Relaxed structures: TiO2

Hydrostatic pressure was applied to TiO2. The atoms and the lattice relaxed at each pressure.

TiO2 (P42/nmc), at 4 GPa, relaxed in PBEsol (VASP):
{"group": "P4_2/nmc", "origin": 2, "cell": {"a": 3.351, "c": 5.043}, "sites": [["O", "4d", 0.25, 0.25, 0.0771], ["Ti", "2b", 0.25, 0.75, 0.75]]}

TiO2 (P42/nmc), at 16 GPa, relaxed in PBEsol (VASP):
{"group": "P4_2/nmc", "origin": 2, "cell": {"a": 3.312, "c": 4.885}, "sites": [["O", "4d", 0.25, 0.25, 0.0672], ["Ti", "2b", 0.25, 0.75, 0.75]]}
